Relaxed structures: Mn6RuPtN2

Biaxial strain was applied to Mn6RuPtN2 in the (001) plane. Positive strain is tensile. The atoms and the rest of the lattice relaxed, so that the only stress is the imposed one.

Mn6RuPtN2 (P4/mmm), -1.5% biaxial strain in the (001) plane, spin-polarized, relaxed in PBEsol (VASP) (doubtful):
{"group": "P4/mmm", "cell": {"a": 3.726, "c": 7.657}, "sites": [["Mn", "1c", 0.5, 0.5, 0], ["Mn", "1d", 0.5, 0.5, 0.5], ["Mn", "4i", 0, 0.5, 0.23], ["N", "2h", 0.5, 0.5, 0.2525], ["Pt", "1b", 0, 0, 0.5], ["Ru", "1a", 0, 0, 0]]}

Mn6RuPtN2 (P4/mmm), -0.75% biaxial strain in the (001) plane, spin-polarized, relaxed in PBEsol (VASP) (doubtful):
{"group": "P4/mmm", "cell": {"a": 3.754, "c": 7.691}, "sites": [["Mn", "1c", 0.5, 0.5, 0], ["Mn", "1d", 0.5, 0.5, 0.5], ["Mn", "4i", 0, 0.5, 0.2288], ["N", "2h", 0.5, 0.5, 0.2496], ["Pt", "1b", 0, 0, 0.5], ["Ru", "1a", 0, 0, 0]]}

Mn6RuPtN2 (P4/mmm), +0.75% biaxial strain in the (001) plane, spin-polarized, relaxed in PBEsol (VASP) (doubtful):
{"group": "P4/mmm", "cell": {"a": 3.811, "c": 7.63}, "sites": [["Mn", "1c", 0.5, 0.5, 0], ["Mn", "1d", 0.5, 0.5, 0.5], ["Mn", "4i", 0, 0.5, 0.2295], ["N", "2h", 0.5, 0.5, 0.2491], ["Pt", "1b", 0, 0, 0.5], ["Ru", "1a", 0, 0, 0]]}

Mn6RuPtN2 (P4/mmm), +1.5% biaxial strain in the (001) plane, spin-polarized, relaxed in PBEsol (VASP) (doubtful):
{"group": "P4/mmm", "cell": {"a": 3.839, "c": 7.599}, "sites": [["Mn", "1c", 0.5, 0.5, 0], ["Mn", "1d", 0.5, 0.5, 0.5], ["Mn", "4i", 0, 0.5, 0.23], ["N", "2h", 0.5, 0.5, 0.249], ["Pt", "1b", 0, 0, 0.5], ["Ru", "1a", 0, 0, 0]]}

Mn6RuPtN2 (P4/mmm), +1.5% biaxial strain in the (001) plane, other dimensions held, spin-polarized, relaxed in PBEsol (VASP) (doubtful):
{"group": "P4/mmm", "cell": {"a": 3.839, "c": 7.662}, "sites": [["Mn", "1c", 0.5, 0.5, 0], ["Mn", "1d", 0.5, 0.5, 0.5], ["Mn", "4i", 0, 0.5, 0.2295], ["N", "2h", 0.5, 0.5, 0.2489], ["Pt", "1b", 0, 0, 0.5], ["Ru", "1a", 0, 0, 0]]}
